Relaxed structures: GaAlN2

The Al and Ga atoms of GaAlN2 were arranged in different patterns on the sites that they share. All patterns used one cell of 12 atoms with 6 of these sites, and the atoms and the lattice relaxed.

GaAlN2 (P3m1), P3m1 order with 33% unlike pairs, relaxed in PBEsol (Quantum ESPRESSO):
{"group": "P3m1", "cell": {"a": 3.147, "c": 15.283}, "sites": [["Al", "1a", 0, 0, 0.167], ["Al", "1a", 0, 0, 0.5006], ["Al", "1c", "2/3", "1/3", 0.663], ["Ga", "1a", 0, 0, 0.8303], ["Ga", "1c", "2/3", "1/3", 0.0009], ["Ga", "1c", "2/3", "1/3", 0.3345], ["N", "1a", 0, 0, 0.2912], ["N", "1a", 0, 0, 0.6248], ["N", "1a", 0, 0, 0.9583], ["N", "1c", "2/3", "1/3", 0.1294], ["N", "1c", "2/3", "1/3", 0.4628], ["N", "1c", "2/3", "1/3", 0.7872]]}

GaAlN2 (P3m1), P3m1 order with 50% unlike pairs, relaxed in PBEsol (Quantum ESPRESSO):
{"group": "P3m1", "cell": {"a": 3.146, "c": 5.098}, "sites": [["Al", "1a", 0, 0, 0.505], ["Ga", "1c", "2/3", "1/3", 0.0027], ["N", "1a", 0, 0, 0.1326], ["N", "1c", "2/3", "1/3", 0.6179]]}

GaAlN2 (P3m1), P3m1 order with 17% unlike pairs, relaxed in PBEsol (Quantum ESPRESSO):
{"group": "P3m1", "cell": {"a": 3.147, "c": 15.273}, "sites": [["Al", "1a", 0, 0, 0.1693], ["Al", "1a", 0, 0, 0.4942], ["Al", "1c", "2/3", "1/3", 0.3318], ["Ga", "1a", 0, 0, 0.8321], ["Ga", "1c", "2/3", "1/3", 0.0029], ["Ga", "1c", "2/3", "1/3", 0.6616], ["N", "1a", 0, 0, 0.2935], ["N", "1a", 0, 0, 0.6186], ["N", "1a", 0, 0, 0.9604], ["N", "1c", "2/3", "1/3", 0.1315], ["N", "1c", "2/3", "1/3", 0.4561], ["N", "1c", "2/3", "1/3", 0.7898]]}
